Relaxed structures: Cs2AuInCl6

Hydrostatic pressure was applied to Cs2AuInCl6. The atoms and the lattice relaxed at each pressure.

Cs2AuInCl6 (Pmn21), at 2 GPa, relaxed in PBE (VASP):
{"group": "Pmn2_1", "cell": {"a": 4.063, "b": 9.388, "c": 15.299}, "sites": [["Au", "2a", 0, 0.0372, 0.071], ["Cl", "2a", 0, 0.0559, 0.2262], ["Cl", "2a", 0, 0.3089, 0.599], ["Cl", "2a", 0, 0.4297, 0.9912], ["Cl", "2a", 0, 0.5124, 0.3064], ["Cl", "2a", 0, 0.7645, 0.9004], ["Cl", "2a", 0, 0.9378, 0.4755], ["Cs", "2a", 0, 0.1847, 0.814], ["Cs", "2a", 0, 0.6744, 0.6667], ["In", "2a", 0, 0.3904, 0.4497]]}

Cs2AuInCl6 (Pmn21), at 4 GPa, relaxed in PBE (VASP):
{"group": "Pmn2_1", "cell": {"a": 3.999, "b": 8.973, "c": 15.101}, "sites": [["Au", "2a", 0, 0.0313, 0.0747], ["Cl", "2a", 0, 0.06, 0.2307], ["Cl", "2a", 0, 0.2914, 0.5993], ["Cl", "2a", 0, 0.4357, 0.9906], ["Cl", "2a", 0, 0.5093, 0.3046], ["Cl", "2a", 0, 0.7813, 0.8962], ["Cl", "2a", 0, 0.9291, 0.4771], ["Cs", "2a", 0, 0.1866, 0.8156], ["Cs", "2a", 0, 0.6691, 0.6627], ["In", "2a", 0, 0.3778, 0.4483]]}

Cs2AuInCl6 (Pmn21), at 8 GPa, relaxed in PBE (VASP) (doubtful):
{"group": "Pmn2_1", "cell": {"a": 3.885, "b": 8.562, "c": 14.798}, "sites": [["Au", "2a", 0, 0.0171, 0.0792], ["Cl", "2a", 0, 0.066, 0.2358], ["Cl", "2a", 0, 0.2814, 0.6015], ["Cl", "2a", 0, 0.4356, 0.9894], ["Cl", "2a", 0, 0.5073, 0.301], ["Cl", "2a", 0, 0.7948, 0.8936], ["Cl", "2a", 0, 0.9199, 0.4781], ["Cs", "2a", 0, 0.1883, 0.8157], ["Cs", "2a", 0, 0.6669, 0.6589], ["In", "2a", 0, 0.3706, 0.447]]}
